Computed properties of Mg2Ir4InGe3 (P-4m2)

Mg2Ir4InGe3 was derived from Ca2Ir4InGe3 (P-4m2) by replacing Ca by Mg.

Structure relaxed by r2SCAN in our DFT code. Relaxed separately: the hybrid HSE06 (our DFT code), PBEsol (our DFT code) and the machine-learned potential PET-OMat-S.

Computing times, on virtual CPUs of a shared AMD EPYC server
Method | k-points | One run
r2SCAN (our DFT code) | 7×7×3 | 48 s on 1 CPU
r2SCAN (VASP) | 7×7×3 | not given
PBEsol (our DFT code) | 7×7×3 | 40 s on 1 CPU
r2SCAN+SOC (our DFT code) | 7×7×3 | 63 s on 2 CPUs
mBEEF (VASP) | 7×7×3 | not given
HSE06 (our DFT code) | 7×7×3 | 57 s on 6 CPUs
HSEsol (our DFT code) | 7×7×3 | 76 s on 4 CPUs
PET-OMat-S | n/a | under 1 s on 1 CPU
One run is the wall time to compute the 10-atom cell from scratch, at fixed geometry with those k-points, plus any analysis of its bands, orbitals and charges, which differs between methods.

A machine-learned potential finds that this structure, once disturbed, distorts and gains at least 23 meV per atom. HSE06 tends to make a metal's bands too wide and its moments too large, so a GGA is often nearer to measurement. The density of states is a broadened average over interpolated bands, and can be 20% or more from the value at the Fermi level itself.

Property | Method and value
Formation energy (eV/atom) | r2SCAN gives −0.326, HSE06 gives −0.392, PBEsol gives −0.277, PET-OMat-S gives −0.269
Volume per atom (Å³) | r2SCAN gives 17.62, HSE06 gives 17.53, PBEsol gives 17.47, PET-OMat-S gives 18.12
Bulk modulus (GPa) | PET-OMat-S gives 133
Density of states at E_F (states/eV per atom) | r2SCAN gives 0.29, HSE06 gives 0.23, PBEsol gives 0.31

It has no band gap in r2SCAN. It has none in HSE06 or HSEsol either. With 9×9×4 k-points in place of 7×7×3, r2SCAN gives a density of states at E_F of 0.25 states/eV per atom.

At 0 K, PET-OMat-S finds it unstable, with imaginary vibration in a supercell of 40 atoms (down to 67i cm⁻¹).

data_Mg2Ir4InGe3
_symmetry_space_group_name_H-M 'P-4m2'
_symmetry_Int_Tables_number 115
_cell_length_a 4.015
_cell_length_b 4.015
_cell_length_c 10.931
_cell_angle_alpha 90
_cell_angle_beta 90
_cell_angle_gamma 90
loop_
_atom_site_label
_atom_site_fract_x
_atom_site_fract_y
_atom_site_fract_z
Mg1 0 0.5 0.2383
Ge1 0 0 0.5
Ge2 0.5 0 0.1274
In1 0.5 0.5 0.5
Ir1 0 0 0
Ir2 0.5 0.5 0
Ir3 0.5 0 0.3462